Relaxed structures: MoReS2Te2

One point defect at a time was put into MoReS2Te2: S vacancy (next to 2 Mo and 1 Re); Te vacancy (next to 1 Mo and 2 Re). The perfect cell has 24 atoms. Its lattice was held, and the atoms relaxed.

A neutral S vacancy (next to 2 Mo and 1 Re) in MoReS2Te2 (Imm2), 24-atom cell, relaxed in r2SCAN (VASP):
23
Lattice="0 -7.0233 0 -7.3466 0 0 0 0 -10.3105" pbc="T T T"
Re 0 -5.678 -9.337
Re 0 -1.383 -9.314
S -5.47 -7.015 -8.998
S -1.877 -7.015 -8.998
Te -5.607 -3.544 -9.032
Te -1.74 -3.544 -9.032
S -3.673 -5.365 -6.451
Te 0 -5.25 -6.526
Te 0 -1.776 -6.537
S -3.673 -1.656 -6.432
Mo -5.071 -3.511 -6.121
Mo -2.276 -3.511 -6.121
Re -3.673 -4.889 -4.153
Re -3.673 -2.138 -4.124
Te -5.458 -7.009 -3.797
Te -1.889 -7.009 -3.797
S -5.541 -3.523 -3.825
S -1.806 -3.523 -3.825
Te -3.673 -5.289 -1.394
Te -3.673 -1.783 -1.33
S 0 -1.82 -1.325
Mo -5.981 -6.981 -0.965
Mo -1.366 -6.981 -0.965

A neutral S vacancy (next to 2 Mo and 1 Re) in MoReS2Te2 (Imm2), 24-atom cell, relaxed in PBEsol (VASP):
23
Lattice="0 -6.9654 0 -7.2313 0 0 0 0 -10.1641" pbc="T T T"
Re 0 -5.626 -9.195
Re 0 -1.372 -9.179
S -5.356 -6.956 -8.851
S -1.875 -6.956 -8.851
Te -5.5 -3.512 -8.903
Te -1.732 -3.512 -8.903
S -3.616 -5.34 -6.386
Te 0 -5.218 -6.413
Te 0 -1.756 -6.426
S -3.616 -1.625 -6.366
Mo -5.004 -3.483 -6.05
Mo -2.227 -3.483 -6.05
Re -3.616 -4.854 -4.097
Re -3.616 -2.118 -4.068
Te -5.385 -6.955 -3.753
Te -1.846 -6.955 -3.753
S -5.481 -3.496 -3.757
S -1.75 -3.496 -3.757
Te -3.616 -5.238 -1.357
Te -3.616 -1.761 -1.295
S 0 -1.813 -1.329
Mo -5.871 -6.92 -0.961
Mo -1.361 -6.92 -0.961
